Crystal record: YPtAu2 (P4/mmm)

This crystal was built from YRhAu2 (P4/mmm) by replacing Rh by Pt.

Method
The geometry is from r2SCAN (our DFT code, 500 eV cutoff) under symmetry constraints. Single-point runs followed with all-electron WC+SOC (FLEUR). Values from the hybrid HSE06 (our DFT code) and PBEsol (our DFT code) follow a separate relaxation.

Computing times, on virtual CPUs of a shared AMD EPYC server
Method | k-points | One run
r2SCAN (our DFT code) | 10×10×9 | 41 s on 1 CPU
r2SCAN (VASP) | 10×10×9 | not given
PBEsol (our DFT code) | 10×10×9 | 27 s on 1 CPU
WC+SOC (FLEUR) | 10×10×9 | not given
TM (VASP) | 10×10×9 | not given
LAK (VASP) | 10×10×9 | not given
HSE06 (our DFT code) | 8×8×7 | 35 s on 4 CPUs
One run is the wall time to compute the 4-atom cell from scratch, at fixed geometry with those k-points, plus any analysis of its bands, orbitals and charges, which differs between methods.

A machine-learned potential finds that this structure, once disturbed, distorts and gains at least 15 meV per atom. The Fermi velocity is from interpolated bands, which at times puts it 10 to 20% too low. HSE06 tends to make a metal's bands too wide and its moments too large, so a GGA is often nearer to measurement. The density of states is a broadened average over interpolated bands, and can be 20% or more from the value at the Fermi level itself.

Properties
Formation energy (eV/atom): r2SCAN gives −0.718, HSE06 gives −0.714, PBEsol gives −0.672
Volume per atom (Å³): r2SCAN gives 19.00, HSE06 gives 19.07, PBEsol gives 18.44
Density of states at E_F (states/eV per atom): r2SCAN gives 0.61, HSE06 gives 0.52, PBEsol gives 0.67, WC+SOC gives 0.67
Highest phonon at Γ (cm⁻¹): HSE06 gives 159, PBEsol gives 176
Mean Fermi velocity (10⁵ m/s): r2SCAN gives 5.2, HSE06 gives 6.1, PBEsol gives 4.6, WC+SOC gives 4.4

It has no band gap in r2SCAN. It has none in HSE06 either.

Stability
At 0 K, HSE06 finds almost no stiffness against one strain.

Structure
{"space_group": "P4/mmm (No. 123)", "abc_angstrom": [4.16, 4.16, 4.392], "angles": [90, 90, 90], "sites": [["Y", "1a", 0, 0, 0], ["Pt", "1c", 0.5, 0.5, 0], ["Au", "2e", 0, 0.5, 0.5]]}